Trigonal CsSnTlCl6 from first principles

CsSnTlCl6 was modelled from CsPbTlCl6 (P312) by replacing Pb by Sn.

How was it computed?
Our DFT code relaxed the cell in r2SCAN, with our DFT code's soft PAW datasets, plane waves to 500 eV, Gaussian smearing of 0.02 eV. That geometry also served for G0W0@HSE06 (VASP).

Computing times, on virtual CPUs of a shared Intel Xeon server
Method | k-points | One run
r2SCAN (our DFT code) | 4×4×4 | 58 s on 1 CPU
r2SCAN+SOC (our DFT code) | 4×4×4 | 1.7 min on 2 CPUs
mTASK (VASP) | 4×4×4 | not given
HSE12 (VASP) | 2×2×2 | not given
HSE06 (our DFT code) | 2×2×2 | 59 s on 1 CPU
G0W0@HSE06 (VASP) | 2×2×2 | not given
evGW@r2SCAN (VASP) | 2×2×2 | not given
G0W0+BSE (VASP) | 4×4×3 | not given
One run is the wall time to compute the 9-atom cell from scratch, at fixed geometry with those k-points, plus any analysis of its bands, orbitals and charges, which differs between methods. The time of a method with +BSE in its name includes its semilocal bands and screening, but not the run whose gap it borrows.

The G0W0@HSE06 gap is rough, as its basis and k-mesh aren't fully converged. Spin-orbit coupling is left out of the properties listed below, though the crystal holds Tl.

Where are the atoms?
The crystal is trigonal (P312). Its primitive cell in JSON:
{"lattice_angstrom": [[0.0, -6.2316, 3.5978], [0.0, 6.2316, 3.5978], [-7.5529, 0.0, 0.0]], "species": ["Cl", "Cl", "Cl", "Cl", "Cl", "Cl", "Cs", "Tl", "Sn"], "fractional": [[0.0248, 0.3853, 0.2984], [0.6147, 0.6395, 0.2984], [0.3605, 0.9752, 0.2984], [0.6147, 0.9752, 0.7016], [0.3605, 0.3853, 0.7016], [0.0248, 0.6395, 0.7016], [0.0, 0.0, 0.0], [0.3333, 0.6667, 0.5], [0.6667, 0.3333, 0.5]]}

What does the calculation predict?
Method | Band gap (eV) | Formation energy (eV/atom) | Volume per atom (Å³)
r2SCAN | 1.66 | −1.291 | 37.63
G0W0@HSE06 | 3.84 | n/a | n/a

In r2SCAN the gap is indirect; the valence edge is mainly Cl p and Sn s; the conduction edge is mainly Cl p and Tl s. evGW@r2SCAN tends to overestimate gaps. The self-consistent evGW@r2SCAN in the program VASP gives a band gap of 4.14 eV. Local-orbital vdW-DF-cx in the program SIESTA has no result, as it relaxes the crystal to another structure. Excitons were added by the Bethe-Salpeter equation (G0W0+BSE, in VASP), on r2SCAN bands moved rigidly to the gap of G0W0@HSE06. In tests, such excitons' binding energies lay 10 to 90% above those of published calculations. The ions are held still. In a polar crystal their screening weakens the real binding, at times severalfold if it is well under 1 eV. The equation's k-mesh and limited bands can put its refractive index 5% off, or 10% near the absorption edge. Too narrow a borrowed gap puts the excitons too low by as much, and an index too high. In G0W0+BSE, the lowest direct exciton's binding energy is 1.32 eV, the lowest bright exciton's energy is 2.63 eV and the mean refractive index at 589 nm is 1.83. The binding energy counts from the smallest direct gap, and that exciton is bright.

What is known of its stability?
At 0 K, r2SCAN finds it unstable, with imaginary vibration at the zone centre (down to 35i cm⁻¹).